Relaxed structures: Nb3Co

In Nb3Co, one Co atom in 8 was replaced by Rh or Ir. All runs used one cell of 32 atoms, in which the atoms and the lattice relaxed.

Rh substituting for Co in Nb3Co (Pm-3n), 1 in 8, relaxed in r2SCAN:
{"group": "Im-3", "cell": {"a": 10.14}, "sites": [["Co", "6b", 0, 0, 0.5], ["Co", "8c", 0.25, 0.25, 0.25], ["Nb", "24g", 0, 0.1253, 0.253], ["Nb", "24g", 0, 0.3749, 0.2497], ["Rh", "2a", 0, 0, 0]]}

Rh substituting for Co in Nb3Co (Pm-3n), 1 in 8, relaxed in PBEsol:
{"group": "Im-3", "cell": {"a": 10.065}, "sites": [["Co", "6b", 0, 0, 0.5], ["Co", "8c", 0.25, 0.25, 0.25], ["Nb", "24g", 0, 0.1254, 0.2529], ["Nb", "24g", 0, 0.3749, 0.2496], ["Rh", "2a", 0, 0, 0]]}

Rh substituting for Co in Nb3Co (Pm-3n), 1 in 8, relaxed in r2SCAN+rVV10:
{"group": "Im-3", "cell": {"a": 10.113}, "sites": [["Co", "6b", 0, 0, 0.5], ["Co", "8c", 0.25, 0.25, 0.25], ["Nb", "24g", 0, 0.1253, 0.253], ["Nb", "24g", 0, 0.3749, 0.2497], ["Rh", "2a", 0, 0, 0]]}

Rh substituting for Co in Nb3Co (Pm-3n), 1 in 8, relaxed in HSE06:
{"group": "Im-3", "cell": {"a": 10.092}, "sites": [["Co", "6b", 0, 0, 0.5], ["Co", "8c", 0.25, 0.25, 0.25], ["Nb", "24g", 0, 0.1251, 0.2531], ["Nb", "24g", 0, 0.3748, 0.2498], ["Rh", "2a", 0, 0, 0]]}

Ir substituting for Co in Nb3Co (Pm-3n), 1 in 8, relaxed in r2SCAN:
{"group": "Im-3", "cell": {"a": 10.141}, "sites": [["Co", "6b", 0, 0, 0.5], ["Co", "8c", 0.25, 0.25, 0.25], ["Ir", "2a", 0, 0, 0], ["Nb", "24g", 0, 0.1254, 0.2524], ["Nb", "24g", 0, 0.375, 0.2496]]}

Ir substituting for Co in Nb3Co (Pm-3n), 1 in 8, relaxed in PBEsol:
{"group": "Im-3", "cell": {"a": 10.067}, "sites": [["Co", "6b", 0, 0, 0.5], ["Co", "8c", 0.25, 0.25, 0.25], ["Ir", "2a", 0, 0, 0], ["Nb", "24g", 0, 0.1254, 0.2525], ["Nb", "24g", 0, 0.375, 0.2496]]}

Ir substituting for Co in Nb3Co (Pm-3n), 1 in 8, relaxed in r2SCAN+rVV10:
{"group": "Im-3", "cell": {"a": 10.115}, "sites": [["Co", "6b", 0, 0, 0.5], ["Co", "8c", 0.25, 0.25, 0.25], ["Ir", "2a", 0, 0, 0], ["Nb", "24g", 0, 0.1254, 0.2525], ["Nb", "24g", 0, 0.375, 0.2496]]}

Ir substituting for Co in Nb3Co (Pm-3n), 1 in 8, relaxed in HSE06:
{"group": "Im-3", "cell": {"a": 10.094}, "sites": [["Co", "6b", 0, 0, 0.5], ["Co", "8c", 0.25, 0.25, 0.25], ["Ir", "2a", 0, 0, 0], ["Nb", "24g", 0, 0.1252, 0.2525], ["Nb", "24g", 0, 0.375, 0.2497]]}
